Relaxed structures: Si2CGe

One point defect at a time was put into Si2CGe: Si-on-C antisite; Ge-on-C antisite; Si vacancy (4-fold site). The perfect cell has 32 atoms. Its lattice was held, and the atoms relaxed.

A neutral Si-on-C antisite in Si2CGe (Pmn21), 32-atom cell, relaxed in PBE:
32
Lattice="0 6.3989 5.6217 0 -6.3989 5.6217 6.6829 0 5.6217" pbc="T T T"
Ge 1.671 -0.591 3.37
Si 0.014 2.882 5.517
Si 3.328 2.882 5.517
Si 1.671 -0.684 5.673
Si 4.981 -0.997 5.797
Si 1.671 -2.859 6.277
Ge 6.599 0.601 6.34
Ge 3.404 0.665 6.314
C 1.671 3.587 6.315
Si 4.99 -2.871 8.244
Si 5.035 3.528 8.244
Si 1.671 3.497 8.284
Si 3.359 -5.387 8.626
Si 1.671 -2.824 8.552
Si 3.372 0.902 8.598
Si 6.665 1.012 8.626
C 6.613 -3.633 9.018
C 3.411 2.766 9.018
Ge 5.059 -0.644 9.128
C 3.366 -3.555 9.199
C 6.658 2.844 9.199
Ge 1.671 -0.55 9.284
Si 6.433 -3.663 10.942
Si 3.592 2.736 10.942
Si 5.044 -0.997 11.419
Si 1.671 -0.91 11.581
C 4.96 -2.831 11.91
Ge 6.621 0.665 11.936
C 5.064 3.568 11.91
Ge 3.425 0.601 11.961
Si 6.652 0.902 14.22
Ge 4.966 -0.644 14.75

A neutral Ge-on-C antisite in Si2CGe (Pmn21), 32-atom cell, relaxed in PBE:
32
Lattice="0 6.3989 5.6217 0 -6.3989 5.6217 6.6829 0 5.6217" pbc="T T T"
Ge 1.671 -0.586 3.345
Si 0.015 2.885 5.523
Si 3.327 2.885 5.523
Si 1.671 -0.65 5.646
Si 4.974 -1.003 5.794
Ge 1.671 -2.862 6.278
Ge 6.586 0.594 6.34
Ge 3.409 0.67 6.314
C 1.671 3.587 6.317
Si 4.988 -2.873 8.242
Si 5.037 3.526 8.242
Si 1.671 3.492 8.286
Si 3.363 -5.38 8.625
Si 1.671 -2.809 8.581
Si 3.376 0.898 8.597
Si 6.661 1.019 8.625
C 6.608 -3.637 9.014
C 3.417 2.762 9.014
Ge 5.063 -0.646 9.126
C 3.366 -3.552 9.206
C 6.658 2.847 9.206
Ge 1.671 -0.539 9.301
Si 6.407 -3.683 10.932
Si 3.617 2.716 10.932
Si 5.051 -1.003 11.415
Si 1.671 -0.905 11.597
C 4.959 -2.832 11.91
Ge 6.615 0.67 11.936
C 5.065 3.567 11.91
Ge 3.438 0.594 11.962
Si 6.649 0.898 14.219
Ge 4.961 -0.646 14.748

A neutral Si vacancy (4-fold site) in Si2CGe (Pmn21), 32-atom cell, relaxed in PBE:
31
Lattice="0 6.3989 5.6217 0 -6.3989 5.6217 6.6829 0 5.6217" pbc="T T T"
Ge 0 0.89 1.381
C 0 3.09 3.449
C 0 -3.626 3.478
Ge 1.285 -0.666 3.521
Si 0 2.744 5.326
Si 3.356 2.843 5.436
Si 0 -3.513 5.467
Si 5.419 -1.094 5.711
Si 1.789 -0.929 5.805
C 1.693 -2.774 6.275
Ge 0 0.547 6.343
Ge 3.647 0.562 6.292
C 1.655 3.484 6.256
Si 5.011 -2.896 8.249
Si 1.671 3.503 8.249
Si 1.645 -2.784 8.262
Si 5.038 3.615 8.262
Si 3.026 -5.447 8.644
Si 3.657 0.952 8.644
Si 0 0.915 8.663
C 3.291 -3.581 9.076
Ge 5.398 -0.666 9.143
Ge 1.837 -0.52 9.108
C 3.392 2.818 9.076
Si 3.327 2.843 11.058
Si 1.264 -1.094 11.333
Si 4.894 -0.929 11.427
C 4.99 -2.774 11.897
Ge 3.036 0.562 11.913
C 5.028 3.484 11.878
Ge 4.846 -0.52 14.729
